Relaxed structures: TlAuI6

Films of TlAuI6 were cut with (010), (100) or (110) faces. Each has the bulk's composition, and bare surfaces. Indices refer to the conventional cell of the ordered crystal (C2/m). The in-plane lattice was held at the bulk's, and all atoms relaxed.

TlAuI6 (C2/m), relaxed in PBEsol:
{"group": "C2/m", "cell": {"a": 16.661, "b": 4.478, "c": 9.513, "beta": 120.34}, "sites": [["Au", "2c", 0, 0, 0.5], ["I", "4i", 0.0672, 0.5, 0.7997], ["I", "4i", 0.1549, 0, 0.5004], ["I", "4i", 0.2017, 0.5, 0.1436], ["Tl", "2a", 0, 0, 0]]}

TlAuI6 (C2/m), relaxed in HSE06:
{"group": "C2/m", "cell": {"a": 17.362, "b": 4.983, "c": 10.576, "beta": 123.47}, "sites": [["Au", "2c", 0, 0, 0.5], ["I", "4i", 0.0649, 0.5, 0.838], ["I", "4i", 0.1513, 0, 0.511], ["I", "4i", 0.2042, 0.5, 0.1536], ["Tl", "2a", 0, 0, 0]]}

The (010) surface of TlAuI6 (C2/m), 11.2 Å film, relaxed in r2SCAN:
40
Lattice="14.6809 0.0205 0 -0.782 9.8385 0 0 0 21.9605" pbc="T T F"
I 9.415 1.518 6.221
I 4.484 8.341 6.221
Au 7.34 0.01 6.35
I 2.948 0.603 6.252
I 0.857 2.512 6.341
I 13.042 7.347 6.341
I 10.951 9.256 6.252
Tl 6.949 4.93 6.475
Tl 0 0 8.52
Au -0.391 4.919 8.531
I 6.142 2.507 8.584
I 12.191 3.434 8.563
I 3.97 4.449 8.594
I 9.929 5.41 8.594
I 1.708 6.425 8.563
I 7.757 7.353 8.584
Au 7.34 0.01 10.98
I 2.941 0.607 10.98
I 9.462 1.467 10.98
I 0.81 2.519 10.98
Tl 6.949 4.93 10.98
I 13.089 7.34 10.98
I 4.437 8.392 10.98
I 10.957 9.252 10.98
Tl 0 0 13.44
I 6.142 2.507 13.376
I 12.191 3.434 13.397
I 3.97 4.449 13.367
Au -0.391 4.919 13.429
I 9.929 5.41 13.367
I 1.708 6.425 13.397
I 7.757 7.353 13.376
Tl 6.949 4.93 15.485
Au 7.34 0.01 15.611
I 0.857 2.512 15.62
I 13.042 7.347 15.62
I 2.948 0.603 15.709
I 9.415 1.518 15.74
I 4.484 8.341 15.74
I 10.951 9.256 15.709

The (010) surface of TlAuI6 (C2/m), 11.2 Å film, relaxed in PBEsol:
40
Lattice="14.417 0.0452 0 -0.7509 9.4823 0 0 0 21.9605" pbc="T T F"
I 9.279 1.51 6.411
I 4.387 8.018 6.411
I 2.86 0.603 6.467
I 10.806 8.925 6.467
Au 7.208 0.023 6.686
I 0.813 2.564 6.658
Tl 6.833 4.764 6.708
I 12.853 6.964 6.658
I 11.938 3.27 8.635
Au -0.375 4.741 8.588
I 1.728 6.257 8.635
Tl 0 0 8.677
I 6.066 2.278 8.7
I 3.955 4.283 8.706
I 9.712 5.245 8.706
I 7.6 7.25 8.7
Au 7.208 0.023 10.98
I 2.84 0.67 10.98
I 9.363 1.428 10.98
I 0.737 2.617 10.98
Tl 6.833 4.764 10.98
I 12.929 6.91 10.98
I 4.303 8.099 10.98
I 10.826 8.858 10.98
Tl 0 0 13.283
I 6.066 2.278 13.261
I 11.938 3.27 13.325
I 3.955 4.283 13.254
I 9.712 5.245 13.254
I 1.728 6.257 13.325
I 7.6 7.25 13.261
Au -0.375 4.741 13.372
Au 7.208 0.023 15.274
I 0.813 2.564 15.302
Tl 6.833 4.764 15.252
I 12.853 6.964 15.302
I 2.86 0.603 15.494
I 9.279 1.51 15.55
I 4.387 8.018 15.55
I 10.806 8.925 15.494

The (010) surface of TlAuI6 (C2/m), 11.2 Å film, relaxed in HSE06:
40
Lattice="14.5385 0.0428 0 -0.7604 10.5155 0 0 0 21.9605" pbc="T T F"
Au 7.269 0.021 5.9
I 9.28 1.605 5.868
I 4.498 8.953 5.868
I 2.96 0.522 5.961
I 0.885 2.391 6.021
I 12.893 8.167 6.021
I 10.818 10.036 5.961
Tl 6.889 5.279 6.288
I 12.083 3.791 8.248
Au -0.38 5.258 8.229
I 1.695 6.768 8.248
Tl 0 0 8.327
I 3.913 4.799 8.389
I 9.865 5.76 8.389
I 6.101 2.934 8.49
I 7.677 7.624 8.49
Au 7.269 0.021 10.98
I 2.901 0.574 10.98
I 9.365 1.498 10.98
I 0.747 2.393 10.98
Tl 6.889 5.279 10.98
I 13.031 8.166 10.98
I 4.413 9.06 10.98
I 10.877 9.984 10.98
I 6.101 2.934 13.471
I 7.677 7.624 13.471
Tl 0 0 13.633
I 3.913 4.799 13.571
I 9.865 5.76 13.571
I 12.083 3.791 13.712
Au -0.38 5.258 13.732
I 1.695 6.768 13.712
Tl 6.889 5.279 15.673
I 0.885 2.391 15.94
I 12.893 8.167 15.94
I 2.96 0.522 15.999
I 10.818 10.036 15.999
Au 7.269 0.021 16.06
I 9.28 1.605 16.092
I 4.498 8.953 16.092

The (100) surface of TlAuI6 (C2/m), 14.7 Å film, relaxed in r2SCAN:
16
Lattice="9.8695 0 0 0 4.7134 0 0 0 26.3821" pbc="T T F"
I 3.529 0 6.76
I 6.893 2.357 7.172
I 0.903 0 7.515
Au 8.577 2.357 9.126
Tl 4.307 2.357 9.395
I 6.333 0 10.674
I 0.403 2.357 11.086
I 4.471 0 12.899
I 8.455 2.357 13.483
I 2.653 0 15.296
I 6.593 2.357 15.708
Tl 8.618 0 16.987
Au 4.349 0 17.256
I 2.153 2.357 18.867
I 6.033 0 19.21
I 9.397 2.357 19.622

The (100) surface of TlAuI6 (C2/m), 14.7 Å film, relaxed in PBEsol:
16
Lattice="9.512 0 0 0 4.4781 0 0 0 26.3821" pbc="T T F"
I 3.284 0 7.087
I 6.406 2.239 7.211
I 0.575 0 7.739
Au 8.156 2.239 9.11
Tl 3.986 2.239 9.632
I 6.22 0 10.645
I 0.33 2.239 11.105
I 4.381 0 12.885
I 8.077 2.239 13.497
I 2.615 0 15.277
I 6.237 2.239 15.737
Tl 8.472 0 16.75
Au 4.302 0 17.273
I 2.371 2.239 18.643
I 6.052 0 19.171
I 9.174 2.239 19.295

The (110) surface of TlAuI6 (C2/m), 12.9 Å film, relaxed in r2SCAN:
24
Lattice="8.8384 0.1054 0 -4.0687 8.5351 0 0 0 25.2303" pbc="T T F"
I 1.586 1.917 6.324
I -1.757 7.73 6.787
I -1.125 4.783 7.417
Tl 8.125 0.372 8.204
Au 1.327 4.843 8.193
I 3.816 5.052 8.823
I 4.567 2.143 9.464
I 1.108 7.939 10.042
I 0.335 2.491 10.616
I -3.065 8.299 11.313
I -2.386 5.42 11.962
Tl 6.55 1.347 12.615
Au 0.096 5.562 12.615
I 2.579 5.704 13.268
I 3.258 2.826 13.918
I 3.927 0.098 14.615
I -0.915 3.185 15.188
I 8.533 0.551 15.767
I 5.215 6.177 16.408
Tl 4.975 2.322 17.026
Au -1.134 6.281 17.038
I 1.318 6.341 17.814
I 1.95 3.394 18.443
I 2.676 0.672 18.906

The (110) surface of TlAuI6 (C2/m), 12.9 Å film, relaxed in PBEsol:
24
Lattice="8.6252 0.0448 0 -4.026 8.2814 0 0 0 25.2303" pbc="T T F"
I 1.491 2.305 6.793
I -1.839 7.799 6.981
I -1.188 4.862 7.403
Au 1.185 4.856 8.424
Tl 7.905 0.542 8.476
I 3.645 5.026 9.198
I 4.444 2.089 9.674
I 1.003 7.558 9.884
I 0.338 2.723 11.006
I -3.044 8.19 11.341
I -2.374 5.285 11.769
Tl 6.384 1.261 12.615
Au 0.058 5.379 12.615
I 2.49 5.473 13.461
I 3.161 2.568 13.889
I -0.221 8.036 14.225
I -0.887 3.201 15.347
I 8.324 0.433 15.556
I 5.097 5.777 16.032
Tl 4.863 1.98 16.754
Au -1.069 5.902 16.806
I 1.304 5.896 17.828
I 1.955 2.96 18.249
I 2.652 0.172 18.437
